Na2AcLuTe4 (P2/m)

This crystal was derived from Na2AcYSe4 (P2/m) by replacing Y by Lu, then replacing Se by Te.

Structure relaxed by HSE06 in our DFT code. Relaxed separately: r2SCAN (our DFT code), the machine-learned potential MACE-MPA-0+D3(BJ) and rMS-RPBEl (VASP).

Computing times, on virtual CPUs of a shared AMD EPYC server
Method | k-points | One run
HSE06 (our DFT code) | 3×5×3 | 76 s on 4 CPUs
r2SCAN (our DFT code) | 4×6×4 | 2.2 min on 1 CPU
r2SCAN+SOC (our DFT code) | 4×6×4 | 2.2 min on 6 CPUs
rMS-RPBEl (VASP) | 4×6×4 | not given
MN15 (VASP) | 2×4×2 | not given
MACE-MPA-0+D3(BJ) | n/a | under 1 s on 1 CPU
One run is the wall time to compute the 8-atom cell from scratch, at fixed geometry with those k-points, plus any analysis of its bands, orbitals and charges, which differs between methods. Semilocal runs correct the energies, forces and stresses of HSE06 (our DFT code) and MN15 (VASP) for a coarse k-mesh, and a single run's time leaves them out.

Spin-orbit coupling is left out of the properties listed below, though the crystal holds Ac and Te. rMS-RPBEl is a regularised meta-GGA “made simple”, meant for molecules on metals. rMS-RPBEl typically makes a semiconductor's gap 0.8 eV too narrow.

Monoclinic, P2/m (No. 10), with a = 7.921 Å, b = 4.556 Å, c = 7.990 Å, β = 109.2°
Na 1a (0, 0, 0), 1e (1/2, 1/2, 0)
Te 2m (0.225, 0, 0.732), 2n (0.231, 1/2, 0.257)
Lu 1f (0, 1/2, 1/2)
Ac 1g (1/2, 0, 1/2)

Na has 6 Te at 3.21 to 3.41 Å; Ac has 6 Te at 3.28 to 3.29 Å; Lu has 6 Te at 3.08 to 3.10 Å.

Band gap (eV): HSE06 gives 2.12, r2SCAN gives 1.82, rMS-RPBEl gives 1.71
Formation energy (eV/atom): HSE06 gives −1.527, r2SCAN gives −1.561, MACE-MPA-0+D3(BJ) gives −1.263, rMS-RPBEl gives −1.354
Volume per atom (Å³): HSE06 gives 34.03, r2SCAN gives 34.02, MACE-MPA-0+D3(BJ) gives 31.63, rMS-RPBEl gives 34.98
Bulk modulus (GPa): MACE-MPA-0+D3(BJ) gives 32
Harmonic-mean hole mass (m_e): r2SCAN gives 0.43, rMS-RPBEl gives 0.42
Shear modulus (GPa): MACE-MPA-0+D3(BJ) gives 20
Debye temperature from elasticity (K): MACE-MPA-0+D3(BJ) gives 188

In HSE06 the gap is nearly direct. MN15 typically makes a semiconductor's gap 1.1 eV too wide. The hybrid MN15 in the program VASP disagrees on the band gap, giving 3.22 eV.

At 0 K, HSE06 finds no imaginary vibration at the zone centre.